Orthorhombic La2PtPd2 from first principles

The starting structure is a calculated one from the Alexandria database (agm005892494).

Structure relaxed by r2SCAN in our DFT code. Also run on that structure: the hybrid HSE06 (our DFT code). Relaxed separately: PBEsol (our DFT code) and the machine-learned potential MACE-MPA-0.

Computing times, on virtual CPUs of a shared AMD EPYC server
Method | k-points | One run
r2SCAN (our DFT code) | 11×11×11 | 2 min on 1 CPU
r2SCAN (VASP) | 11×11×11 | not given
PBEsol (our DFT code) | 11×11×11 | 76 s on 1 CPU
r2SCAN+SOC (our DFT code) | 11×11×11 | 1.9 min on 4 CPUs
HSE06 (our DFT code) | 10×10×10 | 57 s on 12 CPUs
HSEsol (our DFT code) | 10×10×10 | 79 s on 12 CPUs
MACE-MPA-0 | n/a | under 1 s on 1 CPU
One run is the wall time to compute the 5-atom cell from scratch, at fixed geometry with those k-points, plus any analysis of its bands, orbitals and charges, which differs between methods.

HSE06 tends to make a metal's bands too wide and its moments too large, so a GGA is often nearer to measurement. The density of states is a broadened average over interpolated bands, and can be 20% or more from the value at the Fermi level itself.

The crystal is orthorhombic (Immm). Its primitive cell in POSCAR format:
La2PtPd2
1.0
-2.095 3.398 4.0337
2.095 -3.398 4.0337
2.095 3.398 -4.0337
Pd La Pt
2 2 1
Direct
0.2991 0 0.2991
0.7009 0 0.7009
0.2687 0.2687 0
0.7313 0.7313 0
0 0.5 0.5

Property | r2SCAN | HSE06 | PBEsol | MACE-MPA-0
Formation energy (eV/atom) | −0.956 | n/a | −0.852 | −0.929
Volume per atom (Å³) | 22.97 | n/a | 22.09 | 23.40
Bulk modulus (GPa) | n/a | n/a | 98 | 73
Density of states at E_F (states/eV per atom) | 0.54 | 0.45 | 0.56 | n/a
Shear modulus (GPa) | n/a | n/a | 26 | 23
Debye temperature from elasticity (K) | n/a | n/a | 189 | 178
Highest phonon at Γ (cm⁻¹) | n/a | n/a | 177 | 152

It has no band gap in r2SCAN. It has none in HSE06 or HSEsol either.

At 0 K, PBEsol finds no imaginary vibration at the zone centre, though MACE-MPA-0 finds a vibration that is very soft or unstable.